Relaxed structures: TaMoS4

One point defect at a time was put into strained TaMoS4: Mo vacancy; Ta vacancy. The perfect cell has 24 atoms. Its lattice was held, and the atoms relaxed.

TaMoS4 (P-6m2), under +1% of biaxial strain in the (0001) plane, relaxed in PBE+D3(BJ):
{"group": "P-6m2", "cell": {"a": 3.26, "c": 11.979}, "sites": [["Mo", "1d", "1/3", "2/3", 0.5], ["S", "2g", 0, 0, 0.3725], ["S", "2h", "1/3", "2/3", 0.1319], ["Ta", "1a", 0, 0, 0]]}

A neutral Mo vacancy in TaMoS4 (P-6m2), under +1% of biaxial strain in the (0001) plane, 24-atom cell, relaxed in PBE+D3(BJ):
{"group": "P-6m2", "cell": {"a": 6.521, "c": 11.979}, "sites": [["Mo", "3k", 0.0115, 0.5057, 0.5], ["S", "2g", 0, 0, 0.1317], ["S", "2i", "2/3", "1/3", 0.3746], ["S", "6n", 0.1728, 0.3457, 0.3723], ["S", "6n", 0.5002, 0.0004, 0.1321], ["Ta", "1e", "2/3", "1/3", 0], ["Ta", "3j", 0.1671, 0.3342, 0]]}

A neutral Ta vacancy in TaMoS4 (P-6m2), under +1% of biaxial strain in the (0001) plane, 24-atom cell, relaxed in PBE+D3(BJ):
{"group": "P-6m2", "cell": {"a": 6.521, "c": 11.979}, "sites": [["Mo", "1d", "1/3", "2/3", 0.5], ["Mo", "3k", 0.3334, 0.1667, 0.5], ["S", "2g", 0, 0, 0.3725], ["S", "2h", "1/3", "2/3", 0.1282], ["S", "6n", 0.0004, 0.5002, 0.3725], ["S", "6n", 0.3407, 0.1703, 0.1322], ["Ta", "3j", 0.5064, 0.0128, 0]]}
